Relaxed structures: CdZn4Se5

In CdZn4Se5, every Se atom was replaced by S or Te. Each began in the structure of CdZn4Se5, and the atoms and the lattice relaxed within its symmetry.

CdZn4Te5 (I-4m2), relaxed in PBEsol (VASP):
{"group": "I-4m2", "cell": {"a": 4.344, "c": 30.868}, "sites": [["Cd", "2b", 0, 0, 0.5], ["Te", "2c", 0, 0.5, 0.25], ["Te", "4f", 0, 0.5, 0.0565], ["Te", "4f", 0, 0.5, 0.6531], ["Zn", "4e", 0, 0, 0.1047], ["Zn", "4e", 0, 0, 0.2984]]}

CdZn4S5 (I-4m2), held on the lattice of CdZn4Se5, relaxed in PBEsol (VASP):
{"group": "I-4m2", "cell": {"a": 4.04, "c": 28.782}, "sites": [["Cd", "2b", 0, 0, 0.5], ["S", "2c", 0, 0.5, 0.25], ["S", "4f", 0, 0.5, 0.0579], ["S", "4f", 0, 0.5, 0.6538], ["Zn", "4e", 0, 0, 0.1057], ["Zn", "4e", 0, 0, 0.2981]]}
